Relaxed structures: ScGe2TaO6

In ScGe2TaO6, every Sc atom was replaced by Al or Ti. Each began in the structure of ScGe2TaO6, and the atoms and the lattice relaxed within its symmetry.

ScGe2TaO6 (Fm-3m), unstable to distortion according to a learned potential, relaxed in PBEsol (Quantum ESPRESSO):
{"group": "Fm-3m", "cell": {"a": 7.97}, "sites": [["Ge", "8c", 0.25, 0.25, 0.25], ["O", "24e", 0, 0, 0.2543], ["Sc", "4a", 0, 0, 0], ["Ta", "4b", 0, 0, 0.5]]}

AlGe2TaO6 (Fm-3m), held on the lattice of ScGe2TaO6, relaxed in PBEsol (Quantum ESPRESSO):
{"group": "Fm-3m", "cell": {"a": 7.97}, "sites": [["Al", "4a", 0, 0, 0], ["Ge", "8c", 0.25, 0.25, 0.25], ["O", "24e", 0, 0, 0.247], ["Ta", "4b", 0, 0, 0.5]]}
